Relaxed structures: HfPtSe4

In HfPtSe4, every Se atom was replaced by S or Te. Each began in the structure of HfPtSe4, and the atoms and the lattice relaxed within its symmetry.

HfPtSe4 (P2/m), unstable to distortion according to a learned potential, relaxed in vdW-DF-C09 (SIESTA):
{"group": "P2/m", "cell": {"a": 5.953, "b": 3.743, "c": 6.118, "beta": 92.2}, "sites": [["Hf", "1f", 0, 0.5, 0.5], ["Pt", "1a", 0, 0, 0], ["Se", "2m", 0.2706, 0, 0.6768], ["Se", "2n", 0.255, 0.5, 0.1532]]}

HfPtS4 (P2/m), unstable to distortion according to a learned potential, relaxed in vdW-DF-C09 (SIESTA):
{"group": "P2/m", "cell": {"a": 5.62, "b": 3.587, "c": 5.846, "beta": 92.34}, "sites": [["Hf", "1f", 0, 0.5, 0.5], ["Pt", "1a", 0, 0, 0], ["S", "2m", 0.2674, 0, 0.6788], ["S", "2n", 0.2515, 0.5, 0.1512]]}

HfPtTe4 (P2/m), unstable to distortion according to a learned potential, relaxed in vdW-DF-C09 (SIESTA):
{"group": "P2/m", "cell": {"a": 6.33, "b": 3.998, "c": 6.601, "beta": 91.91}, "sites": [["Hf", "1f", 0, 0.5, 0.5], ["Pt", "1a", 0, 0, 0], ["Te", "2m", 0.2778, 0, 0.6756], ["Te", "2n", 0.2545, 0.5, 0.1529]]}

HfPtS4 (P2/m), held on the lattice of HfPtSe4, relaxed in vdW-DF-C09 (SIESTA):
{"group": "P2/m", "cell": {"a": 5.951, "b": 3.746, "c": 6.112, "beta": 92.33}, "sites": [["Hf", "1f", 0, 0.5, 0.5], ["Pt", "1a", 0, 0, 0], ["S", "2m", 0.2397, 0, 0.6816], ["S", "2n", 0.2256, 0.5, 0.1501]]}
